Crystal record: CaVGe3 (P63/mmc)

The starting structure is a calculated one from the Alexandria database (agm002260540).

How was it computed?
Structure relaxed by r2SCAN in our DFT code. Relaxed separately: PBEsol (our DFT code) and the machine-learned potential PET-OMAD-S.

Computing times, on virtual CPUs of a shared AMD EPYC server
Method | k-points | One run
r2SCAN (our DFT code) | 6×6×6 | 42 s on 1 CPU
r2SCAN (GPAW) | 6×6×6 | not given
PBEsol (our DFT code) | 6×6×6 | 24 s on 1 CPU
r2SCAN+D3(BJ)-ATM (our DFT code) | 6×6×6 | 24 s on 1 CPU
HSE06 (our DFT code) | 6×6×6 | 44 s on 8 CPUs
HISS (our DFT code) | 6×6×6 | 38 s on 8 CPUs
PET-OMAD-S | n/a | under 1 s on 1 CPU
One run is the wall time to compute the 10-atom cell from scratch, at fixed geometry with those k-points, plus any analysis of its bands, orbitals and charges, which differs between methods.

The density of states is a broadened average over interpolated bands, and can be 20% or more from the value at the Fermi level itself.

What does the calculation predict?
Property | r2SCAN | PBEsol | PET-OMAD-S
Formation energy (eV/atom) | −0.403 | −0.426 | −0.384
Volume per atom (Å³) | 18.62 | 18.22 | 18.15
Bulk modulus (GPa) | n/a | 94 | 94
Density of states at E_F (states/eV per atom) | 0.38 | 0.40 | n/a
Shear modulus (GPa) | n/a | 53 | 42
Debye temperature from elasticity (K) | n/a | 387 | 346
Highest phonon at Γ (cm⁻¹) | n/a | 299 | 302

It has no band gap in r2SCAN, and the states at the Fermi level are mainly V d. It has none in HSE06 or HISS either.

What is known of its stability?
At 0 K, PBEsol finds no imaginary vibration at the zone centre.

Where are the atoms?
The crystal is hexagonal (P63/mmc). Its primitive cell in JSON:
{"lattice_angstrom": [[6.1513, 0.0, 0.0], [-3.0757, 5.3272, 0.0], [0.0, 0.0, 5.6821]], "species": ["Ca", "Ca", "V", "V", "Ge", "Ge", "Ge", "Ge", "Ge", "Ge"], "fractional": [[0.3333, 0.6667, 0.75], [0.6667, 0.3333, 0.25], [0.0, 0.0, 0.5], [0.0, 0.0, 0.0], [0.8049, 0.6098, 0.75], [0.1951, 0.3902, 0.25], [0.1951, 0.8049, 0.25], [0.8049, 0.1951, 0.75], [0.3902, 0.1951, 0.75], [0.6098, 0.8049, 0.25]]}